Crystal record: ThSnS3 (P21/m)

This crystal was built from ThSnTe3 (P21/m) by replacing Te by S.

We optimised the atoms and lattice with plane-wave r2SCAN in VASP, keeping the symmetry. For comparison we relaxed it with the hybrid HSE06 (VASP), PBEsol (VASP) and the machine-learned potential MACE-MPA-0.

Computing times, on virtual CPUs of a shared Intel Xeon server
Method | k-points | One run
r2SCAN (VASP) | 4×7×3 | 9.1 min on 2 CPUs
PBEsol (VASP) | 4×7×3 | 4.9 min on 1 CPU
MS1 (VASP) | 4×7×3 | 4.5 min on 2 CPUs
DD-RSH-CAM (VASP) | 2×4×2 | 4.3 min on 12 CPUs
HSE06 (VASP) | 2×4×2 | 12 min on 16 CPUs
MACE-MPA-0 | n/a | under 1 s on 1 CPU
One run is the wall time to compute the 10-atom cell from scratch, at fixed geometry with those k-points, plus any analysis of its bands, orbitals and charges, which differs between methods. One run of DD-RSH-CAM (VASP) leaves out the run for its permittivity. Semilocal runs correct the energies, forces and stresses of HSE06 (VASP) for a coarse k-mesh, and a single run's time leaves them out.

Spin-orbit coupling is left out of the properties listed below, though the crystal holds Th. The formation energy's elemental references include the S8 molecule. The HSE06 k-mesh is coarse, which can put its gap about 0.05 eV off.

Monoclinic, P21/m (No. 11), with a = 8.032 Å, b = 4.005 Å, c = 8.547 Å, β = 112.7°
Sn 2e (0.438, 1/4, 0.690)
S 2e (0.838, 1/4, 0.387), 2e (0.831, 1/4, 0.010), 2e (0.312, 1/4, 0.359)
Th 2e (0.016, 3/4, 0.241)

Th has 8 S at 2.80 to 3.00 Å; Sn has 6 S at 2.61 to 3.28 Å.

Property | Method and value
Band gap (eV) | r2SCAN gives 1.28, HSE06 gives 1.62, PBEsol gives 0.86
Formation energy (eV/atom) | r2SCAN gives −1.523, HSE06 gives −1.439, PBEsol gives −1.380, MACE-MPA-0 gives −1.333
Volume per atom (Å³) | r2SCAN gives 25.37, HSE06 gives 25.11, PBEsol gives 24.07, MACE-MPA-0 gives 25.01
Bulk modulus (GPa) | r2SCAN gives 42, PBEsol gives 56, MACE-MPA-0 gives 43
Harmonic-mean electron mass (m_e) | r2SCAN gives 0.880, PBEsol gives 1.190
Harmonic-mean hole mass (m_e) | r2SCAN gives 0.70, PBEsol gives 0.95
Shear modulus (GPa) | r2SCAN gives 29, PBEsol gives 31, MACE-MPA-0 gives 27

In r2SCAN the gap is direct; the valence edge is mainly S p; the conduction edge is mainly Th d and Th f.

At 0 K, PBEsol finds no imaginary vibration at the zone centre.